Relaxed structures: InCrBF6

In InCrBF6, a fraction x of the In atoms was replaced by Tl. Every composition used one cell of 18 atoms with 2 of these sites, and the atoms and the lattice relaxed.

InCrBF6 (P1), spin-polarized, relaxed in PBEsol (GPAW) (doubtful):
18
Lattice="-3.2748 -5.3183 -0.0977 3.8325 -1.0192 5.7024 -2.5027 4.6444 5.6272" pbc="T T T"
F 0.002 -1.12 1.851
F -2.216 -3.371 2.436
B -0.986 -3.971 2.554
F -1.134 -5.291 3.142
F -2.664 0.2 3.154
Cr -3.839 -1.431 3.325
Cr 0.966 -1.603 3.411
F -0.164 -3.283 3.526
F -1.694 2.208 3.537
F -2.861 -1.867 4.901
F 1.944 -2.039 4.988
In -0.951 -0.772 5.566
F -2.825 0.563 6.98
F 1.98 0.39 7.067
F -0.97 -1.967 7.467
F 0.087 1.101 8.149
B 1.317 0.501 8.268
In -1.924 -1.619 11.182

TlCrBF6 (P1), spin-polarized, relaxed in PBEsol (GPAW) (doubtful):
18
Lattice="-3.3885 -5.1326 0.2657 3.5068 -1.1006 6.5134 -2.5155 4.0362 6.4505" pbc="T T T"
Tl -3.244 -4.938 0.396
B -1.273 -3.977 3.273
F -2.619 -3.625 3.27
Cr 0.878 -1.599 3.808
F -2.448 -0.104 3.805
Cr -3.827 -1.597 3.909
F -1.131 -5.239 3.969
F -0.555 -3.028 4.08
F 1.333 -1.793 5.637
F -3.373 -1.79 5.738
Tl -1.054 -0.904 6.746
F 1.438 -0.038 8.363
F -3.267 -0.036 8.465
F -2.118 2.69 8.457
F -0.801 -2.444 8.621
B 0.917 0.057 9.622
F -0.429 0.409 9.619
F 1.635 1.006 10.429
